Relaxed structures: KH2PO4

In KH2PO4, every K atom was replaced by Na, Ag or Cs. Each began in the structure of KH2PO4, and the atoms and the lattice relaxed within its symmetry.

KH2PO4 (Fdd2), relaxed in HSE06 (VASP):
{"group": "Fdd2", "cell": {"a": 10.602, "b": 10.691, "c": 7.019}, "sites": [["H", "16b", 0.0673, 0.2121, 0.8815], ["K", "8a", 0, 0, 0.247], ["O", "16b", 0.0312, 0.3848, 0.3814], ["O", "16b", 0.1142, 0.0308, 0.6312], ["P", "8a", 0, 0, 0.7669]]}

KH2PO4 (Fdd2), relaxed in PBEsol (VASP):
{"group": "Fdd2", "cell": {"a": 10.501, "b": 10.55, "c": 6.919}, "sites": [["H", "16b", 0.0582, 0.2047, 0.8812], ["K", "8a", 0, 0, 0.2526], ["O", "16b", 0.0308, 0.3824, 0.3842], ["O", "16b", 0.1171, 0.0306, 0.6285], ["P", "8a", 0, 0, 0.7615]]}

KH2PO4 (Fdd2), relaxed in r2SCAN (VASP):
{"group": "Fdd2", "cell": {"a": 10.483, "b": 10.55, "c": 6.935}, "sites": [["H", "16b", 0.0642, 0.2139, 0.8807], ["K", "8a", 0, 0, 0.249], ["O", "16b", 0.034, 0.3835, 0.3827], ["O", "16b", 0.1154, 0.0336, 0.6298], ["P", "8a", 0, 0, 0.7665]]}

NaH2PO4 (Fdd2), relaxed in HSE06 (VASP):
{"group": "Fdd2", "cell": {"a": 10.034, "b": 10.135, "c": 6.415}, "sites": [["H", "16b", 0.0565, 0.2244, 0.8782], ["Na", "8a", 0, 0, 0.243], ["O", "16b", 0.044, 0.382, 0.3949], ["O", "16b", 0.1176, 0.0429, 0.6215], ["P", "8a", 0, 0, 0.7697]]}

NaH2PO4 (Fdd2), relaxed in PBEsol (VASP):
{"group": "Fdd2", "cell": {"a": 9.969, "b": 10.015, "c": 6.359}, "sites": [["H", "16b", 0.0481, 0.2164, 0.8797], ["Na", "8a", 0, 0, 0.2512], ["O", "16b", 0.043, 0.379, 0.3957], ["O", "16b", 0.1205, 0.0425, 0.6185], ["P", "8a", 0, 0, 0.7631]]}

NaH2PO4 (Fdd2), relaxed in r2SCAN (VASP):
{"group": "Fdd2", "cell": {"a": 9.865, "b": 9.971, "c": 6.328}, "sites": [["H", "16b", 0.0524, 0.2274, 0.8771], ["Na", "8a", 0, 0, 0.2462], ["O", "16b", 0.0478, 0.3806, 0.3963], ["O", "16b", 0.1191, 0.0468, 0.6198], ["P", "8a", 0, 0, 0.7695]]}

AgH2PO4 (Fdd2), unstable to distortion according to a learned potential, relaxed in PBEsol (VASP):
{"group": "Fdd2", "cell": {"a": 10.082, "b": 10.13, "c": 6.399}, "sites": [["Ag", "8a", 0, 0, 0.2523], ["H", "16b", 0.0488, 0.2144, 0.8799], ["O", "16b", 0.0404, 0.379, 0.3939], ["O", "16b", 0.1204, 0.0401, 0.6199], ["P", "8a", 0, 0, 0.7624]]}

AgH2PO4 (Fdd2), unstable to distortion according to a learned potential, relaxed in r2SCAN (VASP):
{"group": "Fdd2", "cell": {"a": 10.027, "b": 10.147, "c": 6.518}, "sites": [["Ag", "8a", 0, 0, 0.2479], ["H", "16b", 0.0545, 0.2234, 0.8782], ["O", "16b", 0.0435, 0.3807, 0.3908], ["O", "16b", 0.1188, 0.0429, 0.6241], ["P", "8a", 0, 0, 0.768]]}

CsH2PO4 (Fdd2), relaxed in HSE06 (VASP):
{"group": "Fdd2", "cell": {"a": 10.934, "b": 11.391, "c": 7.753}, "sites": [["Cs", "8a", 0, 0, 0.2457], ["H", "16b", 0.0764, 0.2014, 0.8841], ["O", "16b", 0.0203, 0.3898, 0.3689], ["O", "16b", 0.1128, 0.02, 0.6424], ["P", "8a", 0, 0, 0.7654]]}

CsH2PO4 (Fdd2), relaxed in PBEsol (VASP):
{"group": "Fdd2", "cell": {"a": 10.904, "b": 11.117, "c": 7.612}, "sites": [["Cs", "8a", 0, 0, 0.2515], ["H", "16b", 0.0683, 0.1957, 0.8825], ["O", "16b", 0.0203, 0.3865, 0.3724], ["O", "16b", 0.1145, 0.0202, 0.6396], ["P", "8a", 0, 0, 0.7614]]}

CsH2PO4 (Fdd2), relaxed in r2SCAN (VASP):
{"group": "Fdd2", "cell": {"a": 10.802, "b": 11.298, "c": 7.709}, "sites": [["Cs", "8a", 0, 0, 0.2483], ["H", "16b", 0.0735, 0.2019, 0.8832], ["O", "16b", 0.0223, 0.3888, 0.3693], ["O", "16b", 0.1144, 0.0218, 0.6419], ["P", "8a", 0, 0, 0.7649]]}

AgH2PO4 (Fdd2), held on the lattice of KH2PO4, relaxed in HSE06 (VASP):
{"group": "Fdd2", "cell": {"a": 10.593, "b": 10.691, "c": 7.021}, "sites": [["Ag", "8a", 0, 0, 0.2092], ["H", "16b", 0.0676, 0.2178, 0.8857], ["O", "16b", 0.0344, 0.3858, 0.3884], ["O", "16b", 0.1138, 0.0343, 0.6367], ["P", "8a", 0, 0, 0.7714]]}

AgH2PO4 (Fdd2), held on the lattice of KH2PO4, relaxed in PBEsol (VASP):
{"group": "Fdd2", "cell": {"a": 10.5, "b": 10.55, "c": 6.919}, "sites": [["Ag", "8a", 0, 0, 0.2131], ["H", "16b", 0.061, 0.2139, 0.8856], ["O", "16b", 0.0346, 0.383, 0.3914], ["O", "16b", 0.1165, 0.0347, 0.6334], ["P", "8a", 0, 0, 0.7681]]}

AgH2PO4 (Fdd2), held on the lattice of KH2PO4, relaxed in r2SCAN (VASP):
{"group": "Fdd2", "cell": {"a": 10.482, "b": 10.548, "c": 6.935}, "sites": [["Ag", "8a", 0, 0, 0.2202], ["H", "16b", 0.0646, 0.2206, 0.8834], ["O", "16b", 0.0375, 0.3843, 0.3886], ["O", "16b", 0.1148, 0.0375, 0.6336], ["P", "8a", 0, 0, 0.7706]]}
